Crystal record: NbPdS2 (R-3m)

This crystal was derived from VPdS2 (R-3m) by replacing V by Nb.

How was it computed?
Structure relaxed by PBEsol in a DFT program. Relaxed separately: the hybrid HSE06.

Computing times, on virtual CPUs of a shared AMD EPYC server
Method | k-points | One run
PBEsol | 13×13×13 | 38 s on 1 CPU
r2SCAN | 13×13×13 | 72 s on 1 CPU
HSE06 | 11×11×11 | 42 s on 8 CPUs
One run is the wall time to compute the 4-atom cell from scratch, at fixed geometry with those k-points, plus any analysis of its bands, orbitals and charges, which differs between methods.

The formation energy's elemental references include the S8 molecule. The plasma energy is the unscreened one, from the bands' slopes on the Fermi surface, which was sampled on a fine grid of its own, and not on the k-mesh. It is not the plasmon's energy, which is shifted by transitions between bands. Among metals that have been measured, Drude fits to optical data mostly come within 10% of such values for simple and noble metals. They are up to about 40% lower for transition metals and their compounds, and lower still for strongly correlated ones. The mean over directions is a root mean square, and can be far from the value in any one direction: here the values in the basal plane and along c differ by a factor of up to 1.9. The resistivity is only the part that phonons cause in a perfect, ordered crystal, by the Boltzmann equation with harmonic phonons and no thermal expansion. In tests, half of 74 compounds measured 1.1 to 2 times r2SCAN's value, or 1.2 to 2.1 times PBEsol's, in part from their defects. A quarter measured more, carbides often several times as much, and a few about a third less than was computed. The mean over directions is the inverse of the mean conductivity, and is near a polycrystal's value. HSE06 tends to make a metal's bands too wide and its moments too large, so a GGA is often nearer to measurement.

Where are the atoms?
{"space_group": "R-3m (No. 166, hexagonal axes)", "abc_angstrom": [3.194, 3.194, 23.265], "angles": [90, 90, 120], "sites": [["S", "6c", 0, 0, 0.0973], ["Nb", "3b", 0, 0, 0.5], ["Pd", "3a", 0, 0, 0]]}

What does the calculation predict?
Formation energy (eV/atom): PBEsol gives −0.818, HSE06 gives −0.874
Volume per atom (Å³): PBEsol gives 17.13, HSE06 gives 17.67
Resistivity from phonons at 300 K (mean over directions), in μΩ cm: PBEsol gives 43.8
Drude plasma energy (mean over directions), in eV: PBEsol gives 3.48

It has no band gap in PBEsol, and the states at the Fermi level are mainly Pd d and Nb d. It has none in HSE06 either.

What is known of its stability?
At 0 K, PBEsol finds no imaginary vibration in a supercell of 500 atoms, though r2SCAN in a DFT program finds an imaginary vibration in a supercell of 500 atoms, which may only come from too few k-points.